Computed properties of NiPd5Si3 (I-4m2)

NiPd5Si3 was built from CoPt5Si3 (F222; itself made from Pt2Si by substitution) by replacing Pt by Pd, then replacing Co by Ni.

How was it computed?
The DFT code relaxed the cell in r2SCAN, with the DFT code's soft PAW datasets, plane waves to 500 eV, Gaussian smearing of 0.1 eV. A copy was also relaxed with the hybrid HISS and PBEsol.

Computing times, on virtual CPUs of a shared AMD EPYC server
Method | k-points | One run
r2SCAN | 9×9×9 | 2.3 min on 1 CPU
PBEsol | 9×9×9 | 78 s on 1 CPU
r2SCAN+rVV10 | 9×9×9 | 78 s on 1 CPU
HISS | 9×9×9 | 95 s on 16 CPUs
One run is the wall time to compute the 9-atom cell from scratch, at fixed geometry with those k-points, plus any analysis of its bands, orbitals and charges, which differs between methods.

The properties listed below are for a state with no moment on Ni. HISS tends to make a metal's bands too wide and its moments too large, so a GGA is often nearer to measurement. HISS is a doubly range-separated hybrid on PBE, with exact exchange only at middle range. The density of states is a broadened average over interpolated bands, and can be 20% or more from the value at the Fermi level itself.

What does the calculation predict?
Method | Formation energy (eV/atom) | Volume per atom (Å³) | Density of states at E_F (states/eV per atom) | Highest phonon at Γ (cm⁻¹)
r2SCAN | −0.565 | 14.82 | 0.48 | n/a
HISS | n/a | 14.60 | 0.34 | n/a
PBEsol | −0.609 | 14.60 | 0.49 | 364

It has no band gap in r2SCAN. It has none in HISS either.

What is known of its stability?
At 0 K, r2SCAN finds almost no stiffness against one strain.

Where are the atoms?
The crystal is tetragonal (I-4m2). Its primitive cell in JSON:
{"lattice_angstrom": [[2.8371, 2.8371, 0.0], [-2.8371, 2.8371, 0.0], [2.8371, 0.0, 8.2826]], "species": ["Si", "Si", "Si", "Ni", "Pd", "Pd", "Pd", "Pd", "Pd"], "fractional": [[0.0, 0.0, 0.0], [0.6726, 0.3274, 0.6548], [0.3274, 0.6726, 0.3452], [0.75, 0.75, 0.5], [0.5872, 0.9128, 0.8257], [0.083, 0.417, 0.8341], [0.25, 0.25, 0.5], [0.9128, 0.5872, 0.1743], [0.417, 0.083, 0.1659]]}